Computed properties of Hf2VNbN4 (P3m1)

This crystal was built from Hf2TaNbN4 (P3m1; itself made from NbN by substitution) by replacing Ta by V.

The geometry is from r2SCAN (our DFT code, 500 eV cutoff) under symmetry constraints. Values from PBEsol (our DFT code) follow a separate relaxation.

Computing times, on virtual CPUs of a shared AMD EPYC server
Method | k-points | One run
r2SCAN (our DFT code) | 15×15×4 | 97 s on 1 CPU
PBEsol (our DFT code) | 15×15×4 | 54 s on 1 CPU
r2SCAN+rVV10 (VASP) | 15×15×4 | not given
OFR2 (VASP) | 15×15×4 | not given
HSE06 (our DFT code) | 12×12×3 | 62 s on 6 CPUs
PBEsol+DMFT (w2dynamics) | 18×18×4 | not given
One run is the wall time to compute the 8-atom cell from scratch, at fixed geometry with those k-points, plus any analysis of its bands, orbitals and charges, which differs between methods. DMFT's k-points and times are for primitive cells, which can have fewer atoms, and one run covers its bands and all the iterations of its loop.

The resistivity is only the part that phonons cause in a perfect, ordered crystal, by the Boltzmann equation with harmonic phonons and no thermal expansion. In tests, half of 74 compounds measured 1.1 to 2 times r2SCAN's value, or 1.2 to 2.1 times PBEsol's, in part from their defects. A quarter measured more, carbides often several times as much, and a few about a third less than was computed. Spin-orbit coupling is left out, and can matter with Hf: in tests with Ta, W, Re, Ir and Pt, leaving it out put the resistivity 4 to 36% low. With a mean free path under about 3 nm a real metal's resistivity begins to saturate. That is left out, and may be why PBEsol puts titanium's and vanadium's about 25% high. Vanadium's is 60% high in r2SCAN, which makes its coupling too strong. The mean over directions is the inverse of the mean conductivity, and is near a polycrystal's value.

Trigonal, P3m1 (No. 156), with a = 3.019 Å, c = 10.781 Å
N 1b (1/3, 2/3, 0.2552), 1b (1/3, 2/3, 0.9976), 1b (1/3, 2/3, 0.7393), 1b (1/3, 2/3, 0.5075)
Nb 1a (0, 0, 0.3812)
Hf 1c (2/3, 1/3, 0.1227), 1a (0, 0, 0.8706)
V 1c (2/3, 1/3, 0.6259)

Property | r2SCAN | PBEsol
Formation energy (eV/atom) | −1.463 | −1.466
Volume per atom (Å³) | 10.64 | 10.43
Resistivity from phonons at 300 K (mean over directions), in μΩ cm | 90.2 | 57.1
Bulk modulus (GPa) | n/a | 299

It has no band gap in r2SCAN, and the states at the Fermi level are mainly V d and Hf d. Dynamical mean-field theory (PBEsol+DMFT in w2dynamics; U = 3.1 eV and J = 0.48 eV on Nb d; U = 5.8 eV and J = 0.64 eV on V d; a static U of 6 eV on N p) describes the paramagnet at 600 K. Such results depend on U and J, and some true Mott insulators stay metals. The paramagnet is a Fermi liquid. It has a mass enhancement of 1.2 and no large unscreened d moment.

At 0 K, r2SCAN finds no imaginary vibration in a supercell of 400 atoms.